Tetragonal Sn2Zr2O from first principles

Sn2Zr2O was derived from Hf2Zr2O (P4/mmm) by replacing Hf by Sn.

Method
The geometry is from r2SCAN (VASP, 520 eV cutoff) under symmetry constraints. Single-point runs followed with the hybrid HSE06 (VASP). Values from PBEsol (VASP) and the machine-learned potential SevenNet-0 follow a separate relaxation.

Computing times, on virtual CPUs of a shared Intel Xeon server
Method | k-points | One run
r2SCAN (VASP) | 8×8×8 | 3.4 min on 1 CPU
PBEsol (VASP) | 8×8×8 | 72 s on 1 CPU
SCAN (VASP) | 8×8×8 | 9.2 min on 1 CPU
HSE06 (VASP) | 8×8×8 | 17 min on 16 CPUs
SevenNet-0 | n/a | under 1 s on 1 CPU
One run is the wall time to compute the 5-atom cell from scratch, at fixed geometry with those k-points, plus any analysis of its bands, orbitals and charges, which differs between methods. HSE06 (VASP) takes its exact exchange from every second k-point along each axis.

A machine-learned potential finds that this structure, once disturbed, distorts and gains at least 266 meV per atom. HSE06 tends to make a metal's bands too wide and its moments too large, so a GGA is often nearer to measurement. The density of states is a broadened average over interpolated bands, and can be 20% or more from the value at the Fermi level itself.

Structure
Tetragonal, P4/mmm (No. 123), with a = 4.402 Å, c = 5.140 Å
O 1b (0, 0, 1/2)
Zr 2e (0, 1/2, 1/2)
Sn 1a (0, 0, 0), 1c (1/2, 1/2, 0)

Properties
Property | r2SCAN | HSE06 | PBEsol | SevenNet-0
Formation energy (eV/atom) | −0.858 | n/a | −0.927 | −1.054
Volume per atom (Å³) | 19.92 | n/a | 19.37 | 19.20
Density of states at E_F (states/eV per atom) | 0.67 | 0.53 | 0.73 | n/a
Highest phonon at Γ (cm⁻¹) | n/a | n/a | 446 | 368

It has no band gap in r2SCAN, and the states at the Fermi level are mainly Zr d. It has none in HSE06 either.

Stability
At 0 K, r2SCAN finds it unstable against strain.